Crystal record: Zr2Ti3Ge4 (P21/c)

The starting structure is a calculated one from the Alexandria database (agm005676011).

Structure relaxed by r2SCAN in our DFT code. Also run on that structure: the hybrid HSE06 (our DFT code). Relaxed separately: PBEsol (our DFT code) and the machine-learned potential SevenNet-0.

Computing times, on virtual CPUs of a shared AMD EPYC server
Method | k-points | One run
r2SCAN (our DFT code) | 5×5×5 | 77 s on 2 CPUs
r2SCAN (VASP) | 5×5×5 | not given
PBEsol (our DFT code) | 5×5×5 | 88 s on 1 CPU
r2SCAN+SOC (our DFT code) | 5×5×5 | 1.9 min on 6 CPUs
HSE06 (our DFT code) | 5×5×5 | 60 s on 12 CPUs
HISS (our DFT code) | 5×5×5 | 67 s on 12 CPUs
SevenNet-0 | n/a | under 1 s on 1 CPU
One run is the wall time to compute the 18-atom cell from scratch, at fixed geometry with those k-points, plus any analysis of its bands, orbitals and charges, which differs between methods.

HSE06 tends to make a metal's bands too wide and its moments too large, so a GGA is often nearer to measurement. The density of states is a broadened average over interpolated bands, and can be 20% or more from the value at the Fermi level itself.

Property | Method and value
Formation energy (eV/atom) | r2SCAN gives −0.900, PBEsol gives −0.920, SevenNet-0 gives −0.855
Volume per atom (Å³) | r2SCAN gives 17.06, PBEsol gives 16.65, SevenNet-0 gives 17.37
Bulk modulus (GPa) | PBEsol gives 145, SevenNet-0 gives 118
Density of states within 0.4 eV of E_F (states/eV per atom) | r2SCAN gives 0.59, HSE06 gives 0.47, PBEsol gives 0.61
Shear modulus (GPa) | PBEsol gives 96, SevenNet-0 gives 40
Debye temperature from elasticity (K) | PBEsol gives 484, SevenNet-0 gives 319
Highest phonon at Γ (cm⁻¹) | PBEsol gives 321, SevenNet-0 gives 244

It has no band gap in r2SCAN, and the states at the Fermi level are mainly Ti d and Zr d. It has none in HSE06 or HISS either.

At 0 K, PBEsol finds no imaginary vibration at the zone centre.

data_Zr2Ti3Ge4
_symmetry_space_group_name_H-M 'P21/c'
_symmetry_Int_Tables_number 14
_cell_length_a 6.948
_cell_length_b 6.932
_cell_length_c 6.777
_cell_angle_alpha 90
_cell_angle_beta 109.84
_cell_angle_gamma 90
loop_
_atom_site_label
_atom_site_fract_x
_atom_site_fract_y
_atom_site_fract_z
Ti1 0 0 0
Ti2 0.2495 0.3272 0.2548
Ge1 0.0066 0.632 0.1358
Ge2 0.419 0.0386 0.1506
Zr1 0.6893 0.3277 0.0589